Relaxed structures: BaAg2SnSe3Te

Biaxial strain was applied to BaAg2SnSe3Te in the (001) plane. Positive strain is tensile. Indices refer to the conventional cell of the ordered crystal (P1). The atoms and the rest of the lattice relaxed, so that the only stress is the imposed one.

BaAg2SnSe3Te (P1), relaxed in LDA (GPAW):
8
Lattice="-1.2328 6.4149 0.0294 6.5231 0.0122 -0.0312 -2.8416 -3.075 -5.2247" pbc="T T T"
Se 1.822 -1.504 -4.747
Se -1.102 -0.548 -2.753
Sn 2.897 -0.366 -2.747
Se 2.232 2.071 -2.588
Ba -1.021 2.821 -2.479
Te 0.861 4.857 -0.4
Ag -0.02 -0.018 -0.116
Ag 1.962 2.066 -0.049

BaAg2SnSe3Te (P1), relaxed in MS-B86bl (VASP):
8
Lattice="-1.2822 6.7113 -0.1101 6.8498 0.0259 0.1287 -3.1189 -3.1348 -5.4671" pbc="T T T"
Ag -4.309 3.626 -5.452
Se 1.884 -1.482 -4.839
Se -1.331 -0.576 -2.994
Sn 2.965 -0.35 -2.802
Ba -1.119 2.914 -2.759
Se 2.34 2.133 -2.592
Te 0.779 5.105 -0.615
Ag 2.03 2.311 -0.059

BaAg2SnSe3Te (P1), relaxed in HSE06 (VASP):
8
Lattice="-1.3084 6.6554 -0.0628 6.7682 -0.0169 0.0408 -2.9931 -3.1101 -5.3807" pbc="T T T"
Se 1.921 -1.476 -4.807
Se -1.265 -0.549 -2.862
Sn 2.98 -0.366 -2.782
Ba -1.103 2.915 -2.668
Se 2.316 2.075 -2.621
Te 0.788 5.066 -0.56
Ag 5.404 6.591 -0.086
Ag 2.115 2.266 -0.039

BaAg2SnSe3Te (P1), -1% biaxial strain in the (001) plane, relaxed in r2SCAN (VASP):
8
Lattice="-1.2688 6.5745 -0.0201 6.6687 0.0039 -0.0038 -2.9238 -3.1102 -5.4159" pbc="T T T"
Se 1.893 -1.469 -4.886
Se -1.196 -0.562 -2.89
Sn 2.944 -0.367 -2.838
Se 2.279 2.079 -2.65
Ba -1.062 2.879 -2.652
Te 0.844 4.997 -0.529
Ag 2.023 2.169 -0.05
Ag -1.274 6.56 -0.044

BaAg2SnSe3Te (P1), -1% biaxial strain in the (001) plane, relaxed in PBEsol (VASP):
8
Lattice="-1.2554 6.4293 0.0052 6.552 -0.0051 0.0006 -2.8719 -3.0582 -5.3442" pbc="T T T"
Se 1.818 -1.49 -4.804
Se -1.11 -0.528 -2.84
Sn 2.9 -0.376 -2.766
Se 2.238 2.08 -2.614
Ba -1.04 2.843 -2.535
Te 0.846 4.875 -0.4
Ag -0.075 -0.033 -0.206
Ag 1.983 2.049 -0.05

BaAg2SnSe3Te (P1), -1% biaxial strain in the (001) plane, relaxed in LDA (GPAW):
8
Lattice="-1.2233 6.3482 0.0383 6.459 0.0092 -0.0394 -2.8054 -3.0482 -5.2658" pbc="T T T"
Se 1.803 -1.498 -4.773
Se -1.069 -0.528 -2.79
Sn 2.869 -0.374 -2.76
Se 2.207 2.06 -2.611
Ba -1.011 2.804 -2.469
Te 0.882 4.812 -0.374
Ag -0.047 -0.042 -0.163
Ag 1.939 2.024 -0.062

BaAg2SnSe3Te (P1), -1% biaxial strain in the (001) plane, relaxed in HSE06 (VASP):
8
Lattice="-1.2895 6.5888 -0.0432 6.702 -0.0106 0.0219 -2.9525 -3.0943 -5.4191" pbc="T T T"
Se 1.902 -1.463 -4.851
Se -1.231 -0.552 -2.886
Sn 2.953 -0.37 -2.815
Ba -1.081 2.886 -2.679
Se 2.295 2.068 -2.642
Te 0.808 5.012 -0.554
Ag 5.348 6.512 -0.07
Ag 2.09 2.243 -0.043

BaAg2SnSe3Te (P1), -2% biaxial strain in the (001) plane, relaxed in r2SCAN (VASP):
8
Lattice="-1.2558 6.508 -0.0029 6.6012 0.0039 -0.0202 -2.8806 -3.0903 -5.4549" pbc="T T T"
Se 1.877 -1.457 -4.926
Se -1.159 -0.556 -2.913
Sn 2.918 -0.373 -2.864
Se 2.259 2.069 -2.671
Ba -1.043 2.854 -2.656
Te 0.862 4.945 -0.515
Ag 1.996 2.136 -0.054
Ag 5.319 6.473 -0.062

BaAg2SnSe3Te (P1), -2% biaxial strain in the (001) plane, relaxed in PBEsol (VASP):
8
Lattice="-1.2426 6.3643 0.0163 6.4857 -0.005 -0.0073 -2.8364 -3.0356 -5.3859" pbc="T T T"
Se 1.8 -1.481 -4.833
Se -1.076 -0.512 -2.873
Sn 2.872 -0.384 -2.778
Se 2.216 2.07 -2.632
Ba -1.025 2.826 -2.527
Te 0.864 4.831 -0.374
Ag -0.105 -0.055 -0.258
Ag 1.958 2.004 -0.059

BaAg2SnSe3Te (P1), -2% biaxial strain in the (001) plane, relaxed in LDA (GPAW):
8
Lattice="-1.2109 6.2841 0.0503 6.3937 0.0091 -0.0477 -2.7694 -3.0269 -5.3083" pbc="T T T"
Se 1.787 -1.491 -4.803
Se -1.037 -0.511 -2.825
Sn 2.841 -0.383 -2.774
Se 2.184 2.048 -2.634
Ba -1 2.787 -2.457
Te 0.903 4.768 -0.346
Ag -0.075 -0.067 -0.208
Ag 1.916 1.983 -0.075

BaAg2SnSe3Te (P1), -2% biaxial strain in the (001) plane, relaxed in HSE06 (VASP):
8
Lattice="-1.2763 6.5221 -0.0284 6.6342 -0.0104 0.0079 -2.9115 -3.0726 -5.4612" pbc="T T T"
Se 1.884 -1.452 -4.886
Se -1.194 -0.548 -2.91
Sn 2.926 -0.377 -2.836
Se 2.273 2.056 -2.66
Ba -1.061 2.861 -2.688
Te 0.822 4.96 -0.539
Ag 5.273 6.431 -0.101
Ag 2.065 2.211 -0.046

BaAg2SnSe3Te (P1), -3% biaxial strain in the (001) plane, relaxed in r2SCAN (VASP):
8
Lattice="-1.2428 6.4414 0.0166 6.5338 0.004 -0.039 -2.8351 -3.0724 -5.4948" pbc="T T T"
Se 1.864 -1.445 -4.97
Se -1.121 -0.548 -2.936
Sn 2.893 -0.381 -2.893
Se 2.241 2.057 -2.694
Ba -1.023 2.827 -2.66
Te 0.88 4.893 -0.501
Ag 1.966 2.1 -0.059
Ag 5.244 6.381 -0.069

BaAg2SnSe3Te (P1), -3% biaxial strain in the (001) plane, relaxed in PBEsol (VASP):
8
Lattice="-1.2297 6.2992 0.033 6.4193 -0.0049 -0.0146 -2.8015 -3.0181 -5.4327" pbc="T T T"
Se 1.785 -1.472 -4.869
Se -1.044 -0.497 -2.909
Sn 2.842 -0.394 -2.796
Se 2.193 2.058 -2.651
Ba -1.01 2.805 -2.52
Ag -0.132 -0.08 -0.291
Te 0.881 4.785 -0.346
Ag 1.931 1.959 -0.068

BaAg2SnSe3Te (P1), -3% biaxial strain in the (001) plane, relaxed in LDA (GPAW):
8
Lattice="-1.1983 6.2199 0.0655 6.3283 0.009 -0.0563 -2.7331 -3.0085 -5.353" pbc="T T T"
Se 1.774 -1.484 -4.837
Se -1.004 -0.493 -2.86
Sn 2.812 -0.395 -2.789
Se 2.161 2.033 -2.659
Ba -0.988 2.768 -2.444
Te 0.922 4.723 -0.316
Ag -0.101 -0.09 -0.248
Ag 1.892 1.941 -0.088

BaAg2SnSe3Te (P1), -3% biaxial strain in the (001) plane, relaxed in MS-B86bl (VASP):
8
Lattice="-1.2475 6.5068 -0.053 6.6449 0.021 0.0756 -2.988 -3.0715 -5.6076" pbc="T T T"
Ag 2.489 3.436 -5.33
Se 1.812 -1.455 -4.998
Se -1.233 -0.571 -3.121
Sn 2.872 -0.378 -2.924
Ba -1.067 2.837 -2.818
Se 2.269 2.098 -2.659
Te 0.809 4.935 -0.613
Ag 1.972 2.238 -0.079

BaAg2SnSe3Te (P1), -3% biaxial strain in the (001) plane, relaxed in HSE06 (VASP):
8
Lattice="-1.263 6.4553 -0.0115 6.5663 -0.0101 -0.0095 -2.8674 -3.0524 -5.5005" pbc="T T T"
Se 1.868 -1.443 -4.92
Se -1.155 -0.543 -2.929
Sn 2.902 -0.384 -2.858
Se 2.255 2.045 -2.68
Ba -1.038 2.835 -2.693
Te 0.838 4.909 -0.521
Ag 2.039 2.18 -0.052
Ag 5.19 6.343 -0.138

BaAg2SnSe3Te (P1), -3% biaxial strain in the (001) plane, other dimensions held, relaxed in r2SCAN (VASP):
8
Lattice="-1.2433 6.4418 -0.0359 6.5341 0.0037 0.0125 -2.8777 -3.0361 -5.3776" pbc="T T T"
Se 1.826 -1.418 -4.845
Se -1.132 -0.51 -2.854
Sn 2.883 -0.347 -2.798
Se 2.215 2.085 -2.659
Ba -1.045 2.87 -2.593
Te 0.894 4.907 -0.477
Ag 1.959 2.05 -0.057
Ag 5.214 6.357 -0.141

BaAg2SnSe3Te (P1), -3% biaxial strain in the (001) plane, other dimensions held, relaxed in PBEsol (VASP):
8
Lattice="-1.2301 6.2994 -0.002 6.4196 -0.005 0.0058 -2.8179 -2.9912 -5.3008" pbc="T T T"
Se 1.769 -1.447 -4.772
Se -1.053 -0.45 -2.837
Sn 2.835 -0.334 -2.738
Se 2.168 2.11 -2.639
Ba -1.026 2.85 -2.456
Te 0.917 4.796 -0.347
Ag 5.054 6.152 -0.227
Ag 1.92 1.861 -0.07

BaAg2SnSe3Te (P1), -3% biaxial strain in the (001) plane, other dimensions held, relaxed in LDA (GPAW):
8
Lattice="-1.1987 6.22 0.0283 6.3285 0.0091 -0.0277 -2.7569 -2.981 -5.2278" pbc="T T T"
Se 1.748 -1.47 -4.729
Se -1.014 -0.449 -2.788
Sn 2.803 -0.344 -2.723
Se 2.13 2.075 -2.645
Ba -1.013 2.811 -2.382
Te 0.955 4.727 -0.314
Ag -1.296 6.081 -0.183
Ag 1.883 1.876 -0.089

BaAg2SnSe3Te (P1), -3% biaxial strain in the (001) plane, other dimensions held, relaxed in HSE06 (VASP):
8
Lattice="-1.2636 6.4558 -0.0566 6.5667 -0.0105 0.0357 -2.9045 -3.0216 -5.3799" pbc="T T T"
Se 1.836 -1.415 -4.81
Se -1.169 -0.514 -2.852
Sn 2.889 -0.351 -2.774
Se 2.231 2.074 -2.651
Ba -1.057 2.869 -2.618
Te 0.853 4.924 -0.497
Ag 5.177 6.321 -0.163
Ag 2.025 2.129 -0.054
